Relaxed structures: Mg2MnAu9

One point defect at a time was put into Mg2MnAu9: Mg vacancy; Au-on-Mg antisite; Au vacancy (site 4 of 4). The perfect cell has 24 atoms. Its lattice was held, and the atoms relaxed.

Mg2MnAu9 (P4/mmm), spin-polarized, relaxed in PBEsol:
{"group": "P4/mmm", "cell": {"a": 4.061, "c": 12.195}, "sites": [["Au", "1c", 0.5, 0.5, 0], ["Au", "2e", 0, 0.5, 0.5], ["Au", "2h", 0.5, 0.5, 0.3312], ["Au", "4i", 0, 0.5, 0.1632], ["Mg", "2g", 0, 0, 0.332], ["Mn", "1a", 0, 0, 0]]}

A neutral Mg vacancy in Mg2MnAu9 (P4/mmm), 24-atom cell, spin-polarized, relaxed in PBEsol:
{"group": "I4mm", "cell": {"a": 5.744, "c": 24.391}, "sites": [["Au", "4b", 0, 0.5, 0.0012], ["Au", "4b", 0, 0.5, 0.1658], ["Au", "4b", 0, 0.5, 0.3328], ["Au", "8c", 0.2472, 0.2472, 0.2478], ["Au", "8c", 0.2475, 0.2475, 0.0838], ["Au", "8c", 0.25, 0.25, 0.4183], ["Mg", "2a", 0, 0, 0.3331], ["Mg", "2a", 0, 0, 0.6662], ["Mg", "2a", 0, 0, 0.831], ["Mn", "2a", 0, 0, 0.0013], ["Mn", "2a", 0, 0, 0.5029]]}

A neutral Mg vacancy in Mg2MnAu9 (P4/mmm), 24-atom cell, spin-polarized, relaxed in r2SCAN:
{"group": "I4mm", "cell": {"a": 5.785, "c": 24.707}, "sites": [["Au", "4b", 0, 0.5, 0.0012], ["Au", "4b", 0, 0.5, 0.1663], ["Au", "4b", 0, 0.5, 0.3325], ["Au", "8c", 0.2475, 0.2475, 0.248], ["Au", "8c", 0.2477, 0.2477, 0.0845], ["Au", "8c", 0.25, 0.25, 0.4175], ["Mg", "2a", 0, 0, 0.3327], ["Mg", "2a", 0, 0, 0.6665], ["Mg", "2a", 0, 0, 0.8306], ["Mn", "2a", 0, 0, 0.0012], ["Mn", "2a", 0, 0, 0.5029]]}

A neutral Au-on-Mg antisite in Mg2MnAu9 (P4/mmm), 24-atom cell, spin-polarized, relaxed in PBEsol:
{"group": "I4mm", "cell": {"a": 5.744, "c": 24.391}, "sites": [["Au", "2a", 0, 0, 0.1655], ["Au", "4b", 0, 0.5, 0.1658], ["Au", "4b", 0, 0.5, 0.3345], ["Au", "4b", 0, 0.5, 0.4997], ["Au", "8c", 0.2485, 0.2485, 0.581], ["Au", "8c", 0.2487, 0.2487, 0.7507], ["Au", "8c", 0.2499, 0.2499, 0.4183], ["Mg", "2a", 0, 0, 0.334], ["Mg", "2a", 0, 0, 0.6661], ["Mg", "2a", 0, 0, 0.8332], ["Mn", "2a", 0, 0, 0.5012], ["Mn", "2a", 0, 0, 0.9998]]}

A neutral Au-on-Mg antisite in Mg2MnAu9 (P4/mmm), 24-atom cell, spin-polarized, relaxed in r2SCAN:
{"group": "I4mm", "cell": {"a": 5.785, "c": 24.707}, "sites": [["Au", "2a", 0, 0, 0.166], ["Au", "4b", 0, 0.5, 0.1663], ["Au", "4b", 0, 0.5, 0.3341], ["Au", "4b", 0, 0.5, 0.4996], ["Au", "8c", 0.2481, 0.2481, 0.5815], ["Au", "8c", 0.2482, 0.2482, 0.751], ["Au", "8c", 0.25, 0.25, 0.4175], ["Mg", "2a", 0, 0, 0.3338], ["Mg", "2a", 0, 0, 0.6664], ["Mg", "2a", 0, 0, 0.8327], ["Mn", "2a", 0, 0, 0.5012], ["Mn", "2a", 0, 0, 0.9998]]}

A neutral Au vacancy (site 4 of 4) in Mg2MnAu9 (P4/mmm), 24-atom cell, spin-polarized, relaxed in PBEsol:
23
Lattice="-4.0613 4.0613 0 -4.0613 -4.0613 0 4.0613 0 12.1953" pbc="T T T"
Mn -4.061 -0.014 0.045
Mn 0 0.014 0.045
Au -6.019 -2.031 0.062
Au -2.104 -2.031 0.062
Au -6.092 0 1.997
Au -2.031 0 1.997
Au -4.061 2.031 1.982
Au -2.023 -2.031 4.002
Mg -4.061 -0.065 3.974
Mg 0 0.065 3.974
Au -2.038 2.031 4.002
Au -4.061 -2.031 6.056
Au 0 -2.031 6.113
Au -6.092 0 6.063
Au -2.031 0 6.063
Mg -4.061 -0.004 8.148
Mg 0 0.004 8.148
Au -2.038 -2.031 8.153
Au -2.023 2.031 8.153
Au 0 -2.031 10.221
Au -2.031 0 10.24
Au 2.031 0 10.24
Au 0 2.031 10.224

A neutral Au vacancy (site 4 of 4) in Mg2MnAu9 (P4/mmm), 24-atom cell, spin-polarized, relaxed in r2SCAN:
23
Lattice="-4.0905 4.0905 0 -4.0905 -4.0905 0 4.0905 0 12.3534" pbc="T T T"
Au -6.068 -2.045 0.064
Au -2.113 -2.045 0.064
Mn -4.09 -0.015 0.051
Mn 0 0.015 0.051
Au -6.136 0 2.043
Au -2.045 0 2.043
Au -4.09 2.045 2.036
Mg -4.09 -0.054 4.04
Mg 0 0.054 4.04
Au -2.056 -2.045 4.061
Au -2.035 2.045 4.061
Au -4.09 -2.045 6.13
Au -6.136 0 6.145
Au -2.045 0 6.145
Au 0 -2.045 6.192
Au -2.052 -2.045 8.247
Mg -4.09 -0.002 8.244
Mg 0 0.002 8.244
Au -2.039 2.045 8.247
Au 0 -2.045 10.342
Au 0 2.045 10.323
Au -2.045 0 10.352
Au 2.045 0 10.352
